Relaxed structures: In5GaSe5S

A uniaxial stress strained In5GaSe5S along [1-100]. Positive strain is tensile. Indices refer to the conventional cell of the ordered crystal (P3m1). The atoms and the rest of the lattice relaxed, so that the only stress is the imposed one.

In5GaSe5S (P3m1), -1.5% uniaxial strain along [1-100], relaxed in PBE+D3(BJ) (Quantum ESPRESSO):
{"group": "Cm", "cell": {"a": 6.779, "b": 3.991, "c": 24.667, "beta": 90.34}, "sites": [["Ga", "2a", 0.0005, 0, 0.0012], ["In", "2a", 0.164, 0.5, 0.2214], ["In", "2a", 0.1675, 0.5, 0.3349], ["In", "2a", 0.3306, 0, 0.5532], ["In", "2a", 0.3331, 0, 0.6664], ["In", "2a", 0.4972, 0.5, 0.8946], ["S", "2a", 0.0041, 0, 0.3813], ["Se", "2a", 0.1655, 0.5, 0.4993], ["Se", "2a", 0.1703, 0.5, 0.7205], ["Se", "2a", 0.3321, 0, 0.8407], ["Se", "2a", 0.3363, 0, 0.0458], ["Se", "2a", 0.4989, 0.5, 0.1674]]}

In5GaSe5S (P3m1), +1.5% uniaxial strain along [1-100], relaxed in PBE+D3(BJ) (Quantum ESPRESSO):
{"group": "Cm", "cell": {"a": 6.986, "b": 3.958, "c": 24.458, "beta": 90.33}, "sites": [["Ga", "2a", 0.0007, 0, 0.0017], ["In", "2a", 0.1643, 0.5, 0.5525], ["In", "2a", 0.1664, 0.5, 0.6668], ["In", "2a", 0.3307, 0, 0.2211], ["In", "2a", 0.3339, 0, 0.3356], ["In", "2a", 0.4975, 0.5, 0.8941], ["S", "2a", 0.0036, 0, 0.3812], ["Se", "2a", 0.1656, 0.5, 0.8408], ["Se", "2a", 0.1695, 0.5, 0.0459], ["Se", "2a", 0.3324, 0, 0.4992], ["Se", "2a", 0.3366, 0, 0.7203], ["Se", "2a", 0.4988, 0.5, 0.1676]]}

In5GaSe5S (P3m1), +3% uniaxial strain along [1-100], relaxed in PBE+D3(BJ) (Quantum ESPRESSO):
{"group": "Cm", "cell": {"a": 7.089, "b": 3.945, "c": 24.327, "beta": 90.61}, "sites": [["Ga", "2a", 0.0014, 0, 0.0021], ["In", "2a", 0.1622, 0.5, 0.5521], ["In", "2a", 0.1663, 0.5, 0.667], ["In", "2a", 0.3284, 0, 0.2208], ["In", "2a", 0.3342, 0, 0.336], ["In", "2a", 0.4953, 0.5, 0.8938], ["S", "2a", 0.0064, 0, 0.3813], ["Se", "2a", 0.1649, 0.5, 0.8408], ["Se", "2a", 0.172, 0.5, 0.046], ["Se", "2a", 0.3316, 0, 0.499], ["Se", "2a", 0.3396, 0, 0.7203], ["Se", "2a", 0.4978, 0.5, 0.1676]]}

In5GaSe5S (P3m1), +3% uniaxial strain along [1-100], other dimensions held, relaxed in PBE+D3(BJ) (Quantum ESPRESSO):
{"group": "Cm", "cell": {"a": 7.089, "b": 3.974, "c": 24.585, "beta": 90.0}, "sites": [["Ga", "2a", 0.0001, 0, 0.9984], ["In", "2a", 0.1638, 0.5, 0.4474], ["In", "2a", 0.1659, 0.5, 0.3334], ["In", "2a", 0.3303, 0, 0.7788], ["In", "2a", 0.3331, 0, 0.6644], ["In", "2a", 0.4971, 0.5, 0.1058], ["S", "2a", 0.0029, 0, 0.6198], ["Se", "2a", 0.0005, 0, 0.8312], ["Se", "2a", 0.1674, 0.5, 0.1581], ["Se", "2a", 0.1686, 0.5, 0.9551], ["Se", "2a", 0.334, 0, 0.4998], ["Se", "2a", 0.3362, 0, 0.2808]]}
